Relaxed structures: SnGe9

In SnGe9, every Sn atom was replaced by Si or Pb. Each began in the structure of SnGe9, and the atoms and the lattice relaxed within its symmetry.

SnGe9 (I-4m2), relaxed in PBEsol (VASP):
{"group": "I-4m2", "cell": {"a": 4.076, "c": 28.804}, "sites": [["Ge", "2a", 0, 0, 0], ["Ge", "4e", 0, 0, 0.1941], ["Ge", "4e", 0, 0, 0.4028], ["Ge", "4f", 0, 0.5, 0.0486], ["Ge", "4f", 0, 0.5, 0.6458], ["Sn", "2c", 0, 0.5, 0.25]]}

SiGe9 (I-4m2), relaxed in r2SCAN (VASP):
{"group": "I-4m2", "cell": {"a": 3.996, "c": 28.197}, "sites": [["Ge", "2a", 0, 0, 0], ["Ge", "4e", 0, 0, 0.2018], ["Ge", "4e", 0, 0, 0.3992], ["Ge", "4f", 0, 0.5, 0.0504], ["Ge", "4f", 0, 0.5, 0.6512], ["Si", "2c", 0, 0.5, 0.25]]}

PbGe9 (I-4m2), relaxed in PBEsol (VASP):
{"group": "I-4m2", "cell": {"a": 4.093, "c": 29.188}, "sites": [["Ge", "2a", 0, 0, 0], ["Ge", "4e", 0, 0, 0.1913], ["Ge", "4e", 0, 0, 0.4043], ["Ge", "4f", 0, 0.5, 0.0479], ["Ge", "4f", 0, 0.5, 0.6438], ["Pb", "2c", 0, 0.5, 0.25]]}
